Relaxed structures: ZrTiSe2Te2

Sheets with different numbers of (100) layers were taken from layered ZrTiSe2Te2, stacked as in the bulk. Indices refer to the conventional cell of the ordered crystal (P2/m). Each sheet stands free in vacuum, and its atoms and in-plane lattice relaxed.

ZrTiSe2Te2 (P2/m), relaxed in r2SCAN+D3(BJ) (our DFT code):
{"group": "P2/m", "cell": {"a": 6.507, "b": 3.756, "c": 6.543, "beta": 92.99}, "sites": [["Se", "2m", 0.2315, 0, 0.6909], ["Te", "2n", 0.2743, 0.5, 0.1699], ["Ti", "1a", 0, 0, 0], ["Zr", "1f", 0, 0.5, 0.5]]}

ZrTiSe2Te2 (P2/m), relaxed in LDA (CP2K):
{"group": "P2/m", "cell": {"a": 6.318, "b": 3.669, "c": 6.398, "beta": 92.81}, "sites": [["Se", "2m", 0.2407, 0, 0.6912], ["Te", "2n", 0.283, 0.5, 0.1698], ["Ti", "1a", 0, 0, 0], ["Zr", "1f", 0, 0.5, 0.5]]}

A sheet of ZrTiSe2Te2 (P2/m), 1 layer, relaxed in r2SCAN+D3(BJ) (our DFT code):
6
Lattice="3.7599 0 0 0 6.5467 0 0 0 16.6239" pbc="T T F"
Te 1.88 1.016 6.519
Se 0 4.45 6.81
Ti 0 0 8.312
Zr 1.88 3.273 8.312
Se 0 2.096 9.814
Te 1.88 5.53 10.105

A sheet of ZrTiSe2Te2 (P2/m), 1 layer, relaxed in rVV10 (our DFT code):
6
Lattice="3.7714 0 0 0 6.603 0 0 0 16.6239" pbc="T T F"
Te 1.886 1.03 6.481
Se 0 4.492 6.776
Ti 0 0 8.312
Zr 1.886 3.302 8.312
Se 0 2.111 9.848
Te 1.886 5.573 10.143

A sheet of ZrTiSe2Te2 (P2/m), 1 layer, relaxed in LDA (CP2K):
6
Lattice="3.6478 0 0 0 6.3908 0 0 0 16.6239" pbc="T T F"
Te 1.824 0.996 6.508
Se 0 4.353 6.795
Ti 0 0 8.312
Zr 1.824 3.195 8.312
Se 0 2.038 9.829
Te 1.824 5.395 10.116

A sheet of ZrTiSe2Te2 (P2/m), 2 layers, relaxed in r2SCAN+D3(BJ) (our DFT code):
12
Lattice="3.7637 0 0 0 6.5349 0 0 0 23.1181" pbc="T T F"
Te 1.882 1.008 6.513
Se 0 4.444 6.8
Ti 0 0.006 8.323
Zr 1.882 3.266 8.288
Se 0 2.103 9.806
Te 1.882 5.515 10.087
Te 1.882 1.345 13.031
Se 0 4.756 13.312
Ti 0 0.319 14.795
Zr 1.882 3.594 14.83
Se 0 2.416 16.318
Te 1.882 5.852 16.605

A sheet of ZrTiSe2Te2 (P2/m), 2 layers, relaxed in rVV10 (our DFT code):
12
Lattice="3.7798 0 0 0 6.5997 0 0 0 23.1181" pbc="T T F"
Te 1.89 1.031 6.455
Se 0 4.503 6.741
Ti 0 0.022 8.308
Zr 1.89 3.313 8.261
Se 0 2.135 9.818
Te 1.89 5.571 10.106
Te 1.89 1.357 13.012
Se 0 4.793 13.3
Ti 0 0.306 14.81
Zr 1.89 3.614 14.857
Se 0 2.424 16.377
Te 1.89 5.897 16.663

A sheet of ZrTiSe2Te2 (P2/m), 2 layers, relaxed in LDA (CP2K):
12
Lattice="3.6556 0 0 0 6.3857 0 0 0 23.1181" pbc="T T F"
Te 1.828 0.999 6.581
Se 0 4.367 6.859
Ti 0 0.024 8.408
Zr 1.828 3.207 8.36
Se 0 2.064 9.9
Te 1.828 5.393 10.178
Te 1.828 1.31 12.94
Se 0 4.639 13.218
Ti 0 0.293 14.71
Zr 1.828 3.496 14.758
Se 0 2.336 16.259
Te 1.828 5.704 16.537

A sheet of ZrTiSe2Te2 (P2/m), 3 layers, relaxed in r2SCAN+D3(BJ) (our DFT code):
18
Lattice="3.7652 0 0 0 6.5328 0 0 0 29.6123" pbc="T T F"
Te 1.883 1.005 6.507
Se 0 4.44 6.794
Ti 0 0.006 8.319
Zr 1.883 3.265 8.283
Se 0 2.101 9.801
Te 1.883 5.512 10.081
Te 1.883 1.34 13.026
Se 0 4.758 13.302
Ti 0 0.325 14.806
Zr 1.883 3.591 14.806
Se 0 2.425 16.311
Te 1.883 5.842 16.586
Te 1.883 1.67 19.531
Se 0 5.081 19.812
Ti 0 0.644 21.293
Zr 1.883 3.917 21.33
Se 0 2.742 22.818
Te 1.883 6.177 23.105

A sheet of ZrTiSe2Te2 (P2/m), 3 layers, relaxed in rVV10 (our DFT code):
18
Lattice="3.7826 0 0 0 6.5982 0 0 0 29.6123" pbc="T T F"
Te 1.891 1.04 6.428
Se 0 4.512 6.716
Zr 1.891 3.321 8.233
Ti 0 0.033 8.284
Se 0 2.145 9.792
Te 1.891 5.58 10.077
Te 1.891 1.36 12.987
Se 0 4.807 13.264
Ti 0 0.328 14.806
Zr 1.891 3.627 14.806
Se 0 2.447 16.348
Te 1.891 5.894 16.626
Te 1.891 1.674 19.535
Se 0 5.109 19.82
Ti 0 0.623 21.328
Zr 1.891 3.933 21.38
Se 0 2.742 22.897
Te 1.891 6.214 23.185

A sheet of ZrTiSe2Te2 (P2/m), 3 layers, relaxed in LDA (CP2K):
18
Lattice="3.658 0 0 0 6.3845 0 0 0 29.6123" pbc="T T F"
Te 1.829 0.972 6.652
Se 0 4.34 6.932
Zr 1.829 3.181 8.431
Ti 0 6.384 8.482
Se 0 2.039 9.972
Te 1.829 5.369 10.249
Te 1.829 1.314 13.012
Se 0 4.656 13.281
Ti 0 0.317 14.806
Zr 1.829 3.509 14.806
Se 0 2.362 16.331
Te 1.829 5.705 16.601
Te 1.829 1.65 19.364
Se 0 4.98 19.641
Ti 0 0.635 21.13
Zr 1.829 3.838 21.181
Se 0 2.679 22.68
Te 1.829 6.047 22.961
